Tetragonal AlInGa2Sb4 from first principles

This crystal was built from InSb (F-43m) by replacing 75% of the In by Al in an ordered pattern, then replacing 66.7% of the Al by Ga in an ordered pattern.

VASP relaxed the cell in r2SCAN, with PBE PAW potentials (Al, Ga_d, In_d, Sb), a 450 eV cutoff, Gaussian smearing of 0.02 eV. A copy was also relaxed with PBEsol (VASP) and the machine-learned potential PET-OMAD-S.

Computing times, on virtual CPUs of a shared server
Method | k-points | One run
r2SCAN (VASP) | 4×4×4 | not given
r2SCAN (GPAW) | 4×4×4 | 15 min on 8 CPUs
PBEsol (VASP) | 4×4×4 | not given
PET-OMAD-S | n/a | under 1 s on 1 CPU
One run is the wall time to compute the 8-atom cell from scratch, at fixed geometry with those k-points, plus any analysis of its bands, orbitals and charges, which differs between methods.

The hardness isn't simulated, but is estimated as 0.151 times the shear modulus, by Teter's empirical rule. In tests on known covalent crystals, that was typically within 20% of the measured hardness, and at times 50% off. It leaves out the hardening of real samples by alloying, dopants and other defects.

Property | Method and value
Band gap (eV) | r2SCAN gives 0.45, PBEsol gives 0.09
Formation energy (eV/atom) | r2SCAN gives −0.225, PBEsol gives −0.092, PET-OMAD-S gives −0.099
Volume per atom (Å³) | r2SCAN gives 30.55, PBEsol gives 30.19, PET-OMAD-S gives 30.12
Bulk modulus (GPa) | PBEsol gives 49, PET-OMAD-S gives 48
Vickers hardness estimate (GPa) | PBEsol gives 3.9, PET-OMAD-S gives 3.9
Harmonic-mean electron mass (m_e) | r2SCAN gives 0.038

In r2SCAN the gap is direct in this ordered cell; the valence edge is mainly Sb p; the conduction edge is mainly Ga s and Sb s.

At 0 K, PBEsol finds no imaginary vibration at the zone centre.

{"space_group": "P-42m (No. 111)", "abc_angstrom": [6.247, 6.247, 6.262], "angles": [90, 90, 90], "sites": [["Ga", "2e", 0, 0.5, 0], ["Al", "1b", 0.5, 0.5, 0.5], ["In", "1c", 0, 0, 0.5], ["Sb", "4n", 0.2577, 0.7423, 0.2411]]}